MnCo2TiF10 (P21/c)

The starting structure is that of CdMnF5 (P21/c), with Cd replaced by Co, and the Mn on one of its sites replaced by Ti.

Method
VASP relaxed the atoms and the lattice in PBE+U, with PBE PAW potentials (F, Ti_pv, Mn_pv, Co), a 520 eV cutoff, Gaussian smearing of 0.05 eV, U = 3.9 eV on Mn d, U = 3.32 eV on Co d and 3×4×3 k-points along the computed cell's own vectors. r2SCAN was run once at that geometry, with no U, from the same starting spins. The spins are collinear and spin–orbit coupling is left out, so no moment has an orbital part. An atom's moment is the part within a sphere round it, so the atoms' moments needn't add up to the cell's. In a test, such moments on V to Ni lay typically 0.2 to 0.4 μB from measured ordered moments. In a test, a search of spin orders like the one below ended with antiparallel spins for three in four known antiferromagnets, and with parallel ones for seven in eight ferromagnets.

Computing times, on virtual CPUs of a shared Intel Xeon server
Method | k-points | Work | Runs | Total CPU time
PBE+U (VASP) | 3×4×3 | 1 cell of 28 atoms, relaxed | 6 | 12 h
r2SCAN (VASP) | 3×4×3 | 1 cell of 28 atoms, fixed geometry | 1 | 3.6 h
A total includes any relaxation, mostly from another method's geometry, and further runs for band edges, spin states, other properties or references, whose cells and meshes can differ.

The PBE+U formation energy is against the pure elements, each relaxed by the same method but with no U on Mn or Co. It includes the fitted corrections of Wang et al. (2021) that the Materials Project uses: −0.462 eV for each F, −1.668 eV for each Mn and −1.638 eV for each Co. In a test on known compounds, such values lay typically 0.05 eV per atom from measured enthalpies, and over 0.18 in one case of ten. It doesn't show whether the crystal is stable against other compounds.

Structure
The crystal is monoclinic, P21/c (No. 14), with a = 7.793 Å, b = 6.591 Å, c = 8.701 Å, β = 117.0°. These and the sites are of the conventional cell, and the computed one has 28 atoms.

Element | Site | Position | Spin moment in PBE+U (μB) | Spin moment in r2SCAN (μB)
F | 4e | 0.1217, 0.7513, 0.0075 | 0.01 | 0.02
F | 4e | 0.2106, 0.3573, 0.4932 | 0.00 | 0.00
F | 4e | 0.5311, 0.3116, 0.0207 | 0.04 | 0.05
F | 4e | 0.1223, 0.0174, 0.2448 | 0.02 | 0.02
F | 4e | 0.3595, 0.4634, 0.2404 | 0.02 | 0.02
Ti | 2a | 0, 0, 0 | 0.01 | 0.00
Mn | 2b | 1/2, 0, 0 | −4.65 | −4.57
Co | 4e | 0.2947, 0.4789, 0.0020 | 2.78 | 2.75

Results
Property | Method and value
Net spin moment of the 28-atom cell | PBE+U gives 2.00 μB, r2SCAN gives 2.00 μB
Formation energy | PBE+U gives −2.937 eV/atom
Volume | PBE+U gives 14.23 Å³ per atom

In PBE+U the state given has antiparallel spins that don't cancel, and a gap at the computed k-points. Its spins started with sizes of 5 μB on Mn and 4 μB on Co. The crystal was first relaxed from a start with parallel spins, and two other patterns of signs were then tried at that geometry. The lower lay 21 meV per atom of Co or Mn below the first state, so it was relaxed in its turn and is the one given. The first had parallel spins, with a net moment of 22.00 μB for this cell. An order that wasn't tried may lie lower. The relaxation kept the symmetry of the atoms and their starting spins. Any distortions of under 0.02 Å were then averaged out.